Zn5SSe2Te2 (Imm2)

Zn5SSe2Te2 was built from Cd5SSe2Te2 (Imm2; itself made from CdSe by substitution) by replacing Cd by Zn.

The geometry is from r2SCAN (VASP, 450 eV cutoff) under symmetry constraints. Single-point runs followed with the hybrid PBE0 (VASP). Values from PBEsol (VASP) follow a separate relaxation.

Computing times, on virtual CPUs of a shared Intel Xeon server
Method | k-points | One run
r2SCAN (VASP) | 7×7×7 | 3.7 min on 12 CPUs
PBEsol (VASP) | 7×7×7 | 4 min on 2 CPUs
PBE0 (VASP) | 4×4×4 | 15 min on 16 CPUs
One run is the wall time to compute the 10-atom cell from scratch, at fixed geometry with those k-points, plus any analysis of its bands, orbitals and charges, which differs between methods.

Spin-orbit coupling is left out of the properties listed below, though the crystal holds Te. The formation energy's elemental references include the S8 molecule.

The crystal is orthorhombic (Imm2). Its primitive cell in POSCAR format:
Zn5SSe2Te2
1.0
0 -4.1075 0
-4.1067 0 0
2.0534 -2.0537 -14.3918
S Se Zn Te
1 2 5 2
Direct
0.0466 0.4534 0.9069
0.249 0.251 0.502
0.4564 0.0436 0.0873
0.004 0.996 0.9919
0.5896 0.4104 0.8208
0.2008 0.7992 0.5984
0.7972 0.2028 0.4056
0.4084 0.5916 0.1832
0.6453 0.8547 0.7095
0.8528 0.6472 0.2944

Property | Method and value
Band gap (eV) | r2SCAN gives 1.55, PBE0 gives 2.64, PBEsol gives 0.98
Formation energy (eV/atom) | r2SCAN gives −0.725, PBEsol gives −0.555
Volume per atom (Å³) | r2SCAN gives 24.28, PBEsol gives 23.85
Harmonic-mean electron mass (m_e) | r2SCAN gives 0.135, PBEsol gives 0.097
Harmonic-mean hole mass (m_e) | r2SCAN gives 0.28, PBEsol gives 0.21

In r2SCAN the gap is direct; the valence edge is mainly Te p and Se p.

At 0 K, the machine-learned potential PET-OMAD-S+D3(BJ) finds no imaginary vibration in a supercell of 40 atoms.